Relaxed structures: In3Ga4PAs6

In In3Ga4PAs6, every P atom was replaced by N or Sb. Each began in the structure of In3Ga4PAs6, and the atoms and the lattice relaxed within its symmetry.

In3Ga4PAs6 (Cm), relaxed in PBEsol (VASP):
{"group": "Cm", "cell": {"a": 17.944, "b": 4.109, "c": 10.062, "beta": 112.06}, "sites": [["As", "2a", 0.0061, 0, 0.7514], ["As", "2a", 0.0744, 0.5, 0.4728], ["As", "2a", 0.1433, 0, 0.1843], ["As", "2a", 0.2093, 0.5, 0.9061], ["As", "2a", 0.2774, 0, 0.5979], ["As", "2a", 0.4387, 0, 0.0291], ["Ga", "2a", 0.0066, 0, 0.997], ["Ga", "2a", 0.0743, 0.5, 0.7183], ["Ga", "2a", 0.1386, 0, 0.4268], ["Ga", "2a", 0.2128, 0.5, 0.1523], ["In", "2a", 0.286, 0, 0.862], ["In", "2a", 0.3567, 0.5, 0.5639], ["In", "2a", 0.4262, 0, 0.2808], ["P", "2a", 0.3497, 0.5, 0.3073]]}

In3Ga4NAs6 (Cm), relaxed in PBEsol (VASP):
{"group": "Cm", "cell": {"a": 17.372, "b": 4.021, "c": 9.881, "beta": 111.88}, "sites": [["As", "2a", 0.0017, 0, 0.7495], ["As", "2a", 0.0647, 0.5, 0.4722], ["As", "2a", 0.1517, 0, 0.1873], ["As", "2a", 0.2162, 0.5, 0.9134], ["As", "2a", 0.275, 0, 0.5814], ["As", "2a", 0.4407, 0, 0.0454], ["Ga", "2a", 0.0092, 0, 0.0033], ["Ga", "2a", 0.0766, 0.5, 0.728], ["Ga", "2a", 0.1302, 0, 0.4185], ["Ga", "2a", 0.2322, 0.5, 0.1735], ["In", "2a", 0.291, 0, 0.8525], ["In", "2a", 0.3544, 0.5, 0.5324], ["In", "2a", 0.4077, 0, 0.2866], ["N", "2a", 0.3486, 0.5, 0.3061]]}

In3Ga4SbAs6 (Cm), relaxed in PBEsol (VASP):
{"group": "Cm", "cell": {"a": 18.276, "b": 4.169, "c": 10.201, "beta": 111.94}, "sites": [["As", "2a", 0.009, 0, 0.7529], ["As", "2a", 0.0807, 0.5, 0.4743], ["As", "2a", 0.1373, 0, 0.1823], ["As", "2a", 0.205, 0.5, 0.9022], ["As", "2a", 0.2791, 0, 0.6088], ["As", "2a", 0.4366, 0, 0.0176], ["Ga", "2a", 0.0045, 0, 0.9924], ["Ga", "2a", 0.0732, 0.5, 0.7129], ["Ga", "2a", 0.1439, 0, 0.4316], ["Ga", "2a", 0.2006, 0.5, 0.1394], ["In", "2a", 0.2827, 0, 0.8676], ["In", "2a", 0.3591, 0.5, 0.5847], ["In", "2a", 0.439, 0, 0.2756], ["Sb", "2a", 0.3495, 0.5, 0.3078]]}
